Relaxed structures: Ge2SiN4

One point defect at a time was put into Ge2SiN4: N vacancy (site 4 of 4); Si vacancy. The perfect cell has 28 atoms. Its lattice was held, and the atoms relaxed.

Ge2SiN4 (Cc), relaxed in r2SCAN:
{"group": "Cc", "cell": {"a": 6.719, "b": 9.439, "c": 5.781, "beta": 125.42}, "sites": [["Ge", "4a", 0.0578, 0.3117, 0.6173], ["Ge", "4a", 0.2529, 0.3751, 0.255], ["N", "4a", 0.0424, 0.0262, 0.0122], ["N", "4a", 0.1911, 0.2408, 0.438], ["N", "4a", 0.2756, 0.2807, 0.9962], ["N", "4a", 0.4905, 0.0026, 0.5536], ["Si", "4a", 0.1896, 0.0599, 0.3776]]}

A neutral N vacancy (site 4 of 4) in Ge2SiN4 (Cc), 28-atom cell, spin-polarized, relaxed in r2SCAN:
27
Lattice="-0.0046 -4.7193 -4.7111 -0.0046 4.7193 -4.7111 6.7189 0 0.0066" pbc="T T T"
N 3.101 -0.015 -9.159
Ge 4.18 -1.18 -8.204
Si 0.004 0.559 -7.643
N 3.549 2.044 -7.093
N 5.323 -0.312 -6.982
N 1.403 -0.021 -6.81
Ge 1.531 -1.869 -6.64
Ge 5.041 2.924 -6.481
Ge 5.907 -3.515 -5.852
Ge 2.52 1.131 -5.887
Si 5.058 -0.537 -5.243
N 1.521 2.448 -5.096
N 4.849 -2.244 -4.974
N 1.821 -2.07 -4.799
N 5.248 2.639 -4.674
N 0.24 -4.516 -4.633
N 3.601 0.246 -4.644
N 6.481 0.058 -4.389
Ge 3.332 -2.922 -4.185
Ge 0.097 1.881 -4.059
Ge 0.829 -1.175 -3.536
Si 3.371 0.568 -2.929
N 6.529 -2.451 -2.654
N 3.155 2.265 -2.641
N 1.882 -0.188 -2.315
N 4.767 0.009 -2.052
Si 1.694 -0.558 -0.588

A neutral Si vacancy in Ge2SiN4 (Cc), 28-atom cell, spin-polarized, relaxed in r2SCAN:
27
Lattice="-0.0046 -4.7193 -4.7111 -0.0046 4.7193 -4.7111 6.7189 0 0.0066" pbc="T T T"
N 3.07 -0.071 -9.136
Ge 4.197 -1.191 -8.218
Si -0.002 0.591 -7.716
N 5.258 -0.151 -7.176
N 3.559 1.985 -7.066
N 1.373 0.043 -6.784
Ge 1.662 -1.747 -6.49
Ge 2.476 1.179 -5.828
Si 1.683 4.144 -5.28
N 1.433 2.473 -5.03
N 4.916 -2.375 -4.879
N 0.303 -4.432 -4.705
N 1.938 -2.01 -4.706
N 5.14 2.54 -4.74
N 3.381 0.236 -4.576
N 6.605 -0.007 -4.504
Ge 6.698 1.774 -4.155
Ge 3.376 -2.998 -4.149
Ge 0.886 -1.136 -3.497
Si 3.348 0.573 -2.888
N 6.519 -2.421 -2.714
N 3.223 2.286 -2.526
N 0.12 2.181 -2.372
N 1.957 -0.264 -2.244
N 4.855 0.004 -2.179
Ge 5.032 -1.807 -1.821
Ge 5.889 1.167 -1.159
